Relaxed structures: CdHgBr2I2

A uniaxial stress strained CdHgBr2I2 along [110]. Positive strain is tensile. Indices refer to the conventional cell of the ordered crystal (P-4m2). The atoms and the rest of the lattice relaxed, so that the only stress is the imposed one.

CdHgBr2I2 (P-4m2), -1% uniaxial strain along [110], relaxed in PBE+D3(BJ) (GPAW):
{"group": "C222", "cell": {"a": 6.041, "b": 6.14, "c": 11.864}, "sites": [["Br", "4k", 0.25, 0.25, 0.3657], ["Cd", "2b", 0, 0.5, 0], ["Hg", "2d", 0, 0, 0.5], ["I", "4k", 0.25, 0.25, 0.8487]]}

CdHgBr2I2 (P-4m2), -0.5% uniaxial strain along [110], relaxed in PBE+D3(BJ) (GPAW):
{"group": "C222", "cell": {"a": 6.071, "b": 6.121, "c": 11.844}, "sites": [["Br", "4k", 0.25, 0.25, 0.3656], ["Cd", "2b", 0, 0.5, 0], ["Hg", "2d", 0, 0, 0.5], ["I", "4k", 0.25, 0.25, 0.8486]]}

CdHgBr2I2 (P-4m2), +0.5% uniaxial strain along [110], relaxed in PBE+D3(BJ) (GPAW):
{"group": "C222", "cell": {"a": 6.082, "b": 6.132, "c": 11.811}, "sites": [["Br", "4k", 0.25, 0.25, 0.6344], ["Cd", "2b", 0, 0.5, 0], ["Hg", "2d", 0, 0, 0.5], ["I", "4k", 0.25, 0.25, 0.1515]]}

CdHgBr2I2 (P-4m2), +1% uniaxial strain along [110], relaxed in PBE+D3(BJ) (GPAW):
{"group": "C222", "cell": {"a": 6.063, "b": 6.163, "c": 11.797}, "sites": [["Br", "4k", 0.25, 0.25, 0.6343], ["Cd", "2b", 0, 0.5, 0], ["Hg", "2d", 0, 0, 0.5], ["I", "4k", 0.25, 0.25, 0.1515]]}

CdHgBr2I2 (P-4m2), +1% uniaxial strain along [110], other dimensions held, relaxed in PBE+D3(BJ) (GPAW):
{"group": "C222", "cell": {"a": 6.102, "b": 6.163, "c": 11.827}, "sites": [["Br", "4k", 0.25, 0.25, 0.6336], ["Cd", "2b", 0, 0.5, 0], ["Hg", "2d", 0, 0, 0.5], ["I", "4k", 0.25, 0.25, 0.1508]]}
